Trigonal In4Al3GaS12 from first principles

In4Al3GaS12 was modelled from InAlO3 (R3c; itself made from Al2O3 by substitution) by replacing 25% of the Al by Ga in an ordered pattern, then replacing O by S.

Method
Our DFT code relaxed the cell in PBE, with our DFT code's soft PAW datasets, plane waves to 420 eV, Gaussian smearing of 0.02 eV. That geometry also served for the hybrid HSE06@PBE (GPAW).

Computing times, on virtual CPUs of a shared Intel Xeon (Granite Rapids) server
Method | k-points | One run
PBE (our DFT code) | 3×3×3 | 85 s on 1 CPU
r2SCAN+D3(BJ) (our DFT code) | 3×3×3 | 61 s on 1 CPU
HSE06@PBE (GPAW) | 2×2×2 | not given
One run is the wall time to compute the 20-atom cell from scratch, at fixed geometry with those k-points, plus any analysis of its bands, orbitals and charges, which differs between methods.

The HSE06@PBE k-mesh misses a band edge, which was reached by a step of 0.12 eV along the PBE bands. The formation energy's elemental references include the S8 molecule.

Structure
data_In4Al3GaS12
_symmetry_space_group_name_H-M 'R3'
_symmetry_Int_Tables_number 146
_cell_length_a 6.389
_cell_length_b 6.389
_cell_length_c 34.189
_cell_angle_alpha 90
_cell_angle_beta 90
_cell_angle_gamma 120
loop_
_atom_site_label
_atom_site_fract_x
_atom_site_fract_y
_atom_site_fract_z
S1 0.0491 0.3504 0.04
S2 0.381 0.0138 0.2075
S3 0.3076 0.2821 0.1233
S4 0.3015 0.3499 0.2904
Ga1 0 0 0.8229
Al1 0 0 0.3252
Al2 0 0 0.5761
Al3 0 0 0.0748
In1 0 0 0.9287
In2 0 0 0.4288
In3 0 0 0.6792
In4 0 0 0.1809

Stability
At 0 K, the machine-learned potential SevenNet-l3i5 finds no imaginary vibration in a supercell of 80 atoms.

Properties
Property | Method and value
Band gap (eV) | PBE gives 0.95, HSE06@PBE gives 1.85
Formation energy (eV/atom) | PBE gives −0.692
Volume per atom (Å³) | PBE gives 20.14

In PBE the gap is indirect; the valence edge is mainly S p; the conduction edge is mainly S s, In s and Ga s. r2SCAN+D3(BJ) in our DFT code disagrees on the formation energy, giving −0.975 eV/atom.